Computed properties of Mg3Y4Ga (P4/mmm)

The starting structure is a calculated one from the Alexandria database (agm005925135).

r2SCAN: meta-GGA DFT (VASP), gave the structure
HSE06: hybrid DFT (VASP), at the r2SCAN geometry
PBEsol: plane-wave DFT (VASP), relaxed for itself
PET-OMat-S: machine-learned potential, relaxed for itself

Computing times, on virtual CPUs of a shared AMD EPYC server
Method | k-points | One run
r2SCAN (VASP) | 11×11×3 | not given
r2SCAN (GPAW) | 11×11×3 | 3.7 min on 8 CPUs
PBEsol (VASP) | 11×11×3 | not given
LAK (VASP) | 11×11×3 | not given
v2-sregTM (VASP) | 11×11×3 | not given
HSE06 (VASP) | 10×10×2 | not given
PET-OMat-S | n/a | under 1 s on 1 CPU
One run is the wall time to compute the 8-atom cell from scratch, at fixed geometry with those k-points, plus any analysis of its bands, orbitals and charges, which differs between methods. HSE06 (VASP) takes its exact exchange from every second k-point along each axis.

HSE06 tends to make a metal's bands too wide and its moments too large, so a GGA is often nearer to measurement. The density of states is a broadened average over interpolated bands, and can be 20% or more from the value at the Fermi level itself.

The crystal is tetragonal, P4/mmm (No. 123), with a = 3.728 Å, c = 15.111 Å. Its sites are Mg 1c (1/2, 1/2, 0), 2h (1/2, 1/2, 0.2569); Ga 1d (1/2, 1/2, 1/2); Y 2g (0, 0, 0.1301), 2g (0, 0, 0.3876).

At 0 K, PET-OMat-S finds no imaginary vibration in a supercell of 32 atoms.

Formation energy (eV/atom): r2SCAN gives −0.273, PBEsol gives −0.238, PET-OMat-S gives −0.237
Volume per atom (Å³): r2SCAN gives 26.26, PBEsol gives 25.26, PET-OMat-S gives 26.18
Bulk modulus (GPa): PET-OMat-S gives 44
Density of states at E_F (states/eV per atom): r2SCAN gives 0.87, HSE06 gives 0.61, PBEsol gives 0.96

It has no band gap in r2SCAN, and the states at the Fermi level are mainly Y d. It has none in HSE06 either.